Relaxed structures: Ca2TiSiO6

In Ca2TiSiO6, every Ca atom was replaced by Zn, Cd or Pb. Each began in the structure of Ca2TiSiO6, and the atoms and the lattice relaxed within its symmetry.

Pb2TiSiO6 (P4/mmm), held on the lattice of Ca2TiSiO6, relaxed in PBE (GPAW):
{"group": "P4/mmm", "cell": {"a": 5.268, "c": 3.816}, "sites": [["O", "1b", 0, 0, 0.5], ["O", "1d", 0.5, 0.5, 0.5], ["O", "4j", 0.2382, 0.2382, 0], ["Pb", "2e", 0, 0.5, 0.5], ["Si", "1a", 0, 0, 0], ["Ti", "1c", 0.5, 0.5, 0]]}
